Computed properties of Na2Zn2CSe (P4mm)

The starting structure is that of NaZnAs (P4/nmm), with As replaced by equal parts of C and Se in one ordered arrangement.

PBEsol: plane-wave DFT (VASP), gave the structure
HSE06@PBE: hybrid DFT (GPAW), at the PBEsol geometry
PET-OMat-S: machine-learned potential, relaxed for itself

Computing times, on virtual CPUs of a shared server
Method | k-points | One run
PBEsol (VASP) | 7×7×4 | not given
r2SCAN (GPAW) | 7×7×4 | 2 min on 2 CPUs
HSE06@PBE (GPAW) | 4×4×2 | 49 s on 2 CPUs
PET-OMat-S | n/a | under 1 s on 1 CPU
One run is the wall time to compute the 6-atom cell from scratch, at fixed geometry with those k-points, plus any analysis of its bands, orbitals and charges, which differs between methods.

A machine-learned potential finds that this structure, once disturbed, distorts and gains at least 13 meV per atom. The HSE06@PBE k-mesh misses a band edge, which was reached by a step of 0.22 eV along the PBEsol bands. The formation energy's elemental references include diamond-cubic C.

Property | PBEsol | HSE06@PBE | PET-OMat-S
Band gap (eV) | 0.52 | 1.20 | n/a
Formation energy (eV/atom) | −0.001 | n/a | −0.027
Volume per atom (Å³) | 17.49 | n/a | 18.30
Bulk modulus (GPa) | 28 | n/a | 42

In PBEsol the gap is indirect; the valence edge is mainly Se p and C p; the conduction edge is mainly C s, Zn d and Na s.

At 0 K, PBEsol finds no imaginary vibration at the zone centre, though PET-OMat-S finds it unstable, with imaginary vibration in a supercell of 24 atoms (down to 50i cm⁻¹).

data_Na2Zn2CSe
_symmetry_space_group_name_H-M 'P4mm'
_symmetry_Int_Tables_number 99
_cell_length_a 3.84
_cell_length_b 3.84
_cell_length_c 7.116
_cell_angle_alpha 90
_cell_angle_beta 90
_cell_angle_gamma 90
loop_
_atom_site_label
_atom_site_fract_x
_atom_site_fract_y
_atom_site_fract_z
C1 0.5 0.5 0.8487
Na1 0 0 0.6463
Na2 0.5 0.5 0.3458
Zn1 0 0.5 0.958
Se1 0 0 0.2433